SmCo9Si4 (I4/mcm)

The starting structure is Materials Project mp-567852.

VASP relaxed the atoms and the lattice in PBE, with PBE PAW potentials (Si, Co, Sm_3), a 520 eV cutoff, Gaussian smearing of 0.1 eV and 5×5×5 k-points along the computed cell's own vectors. The spins are collinear and spin–orbit coupling is left out, so no moment has an orbital part. An atom's moment is the part within a sphere round it, so the atoms' moments needn't add up to the cell's. In a test, such moments on V to Ni lay typically 0.2 to 0.4 μB from measured ordered moments. In a test, a search of spin orders like the one below ended with antiparallel spins for three in four known antiferromagnets, and with parallel ones for seven in eight ferromagnets.

Computing times, on virtual CPUs of a shared Intel Xeon server
Method | k-points | Work | Runs | Total CPU time
PBE (VASP) | 5×5×5 | 1 cell of 28 atoms, relaxed | 4 | 8.6 h
A total includes any relaxation, mostly from another method's geometry, and further runs for band edges, spin states, other properties or references, whose cells and meshes can differ.

The 4f electrons of Sm are frozen in the core, as in Sm³⁺, so no computed moment includes theirs. By Hund's rules the free ion has 0.71 μB, from spin and orbit together, and a crystal's field can lower that. The PBE formation energy is against the pure elements, each relaxed by the same method, and has no fitted corrections. In a test on known compounds, such values lay typically 0.05 eV per atom from measured enthalpies, and over 0.18 in one case of ten. It doesn't show whether the crystal is stable against other compounds.

The crystal is tetragonal (I4/mcm). Its 28-atom cell in extended XYZ format, in Å:
28
Lattice="-3.8589 3.8589 5.7247 3.8589 -3.8589 5.7247 3.8589 3.8589 -5.7247" pbc="T T T"
Si 2.56 1.299 4.33
Si -1.299 2.56 4.33
Si 5.158 1.299 1.395
Si -1.299 2.56 7.12
Si 5.158 1.299 -1.395
Si 1.299 2.56 1.395
Si 2.56 1.299 7.12
Si 1.299 2.56 -1.395
Co -1.008 2.851 2.064
Co 2.851 -1.008 3.66
Co 0 3.859 0
Co 1.533 -0.54 5.725
Co 3.319 2.326 0
Co -1.008 4.867 3.66
Co 2.326 4.399 0
Co 2.851 1.008 2.064
Co 4.867 -1.008 2.064
Co 4.867 1.008 3.66
Co 1.008 2.851 3.66
Co 0.54 6.185 0
Co 1.533 0.54 0
Co 2.326 3.319 5.725
Co 0.54 1.533 5.725
Co 3.319 -2.326 5.725
Co 3.859 0 0
Co 1.008 4.867 2.064
Sm 0 0 8.587
Sm 0 0 2.862

Spin moments in μB, without the 4f electrons of Sm, in the same order of atoms:
PBE: −0.02 −0.02 −0.02 −0.02 −0.02 −0.02 −0.02 −0.02 0.30 0.30 0.36 0.93 0.93 0.30 0.93 0.30 0.30 0.30 0.30 0.93 0.93 0.93 0.93 0.93 0.36 0.30 −0.05 −0.05

Net spin moment of the 28-atom cell, without the 4f electrons of Sm: PBE gives 9.88 μB
Formation energy: PBE gives −0.485 eV/atom
Volume: PBE gives 12.18 Å³ per atom

In PBE the state given has parallel spins, and no gap or one of under 0.1 eV. Its spins started with sizes of 2.5 μB on Co. The crystal was first relaxed from a start with parallel spins, and two other patterns of signs were then tried at that geometry. The first state is the one given. The nearest other had antiparallel spins that cancel, and lay 20 meV per atom of Co above it. An order that wasn't tried may lie lower. The relaxation kept the symmetry of the atoms and their starting spins. Any distortions of under 0.02 Å were then averaged out.

The measured lattice constant a is 7.777 Å at 295 K (El-Hagary, 2005; one of 2 reports), while PBE gives 7.718 Å. The measured lattice constant c is 11.5029 Å at 295 K (El-Hagary, 2005; one of 2 reports), while PBE gives 11.449 Å. The measured saturation moment per atom is 0.1085 μB at 2 K (Eur. Phys. J. Appl. Phys. 42, 287, 2008; it includes the orbital moment).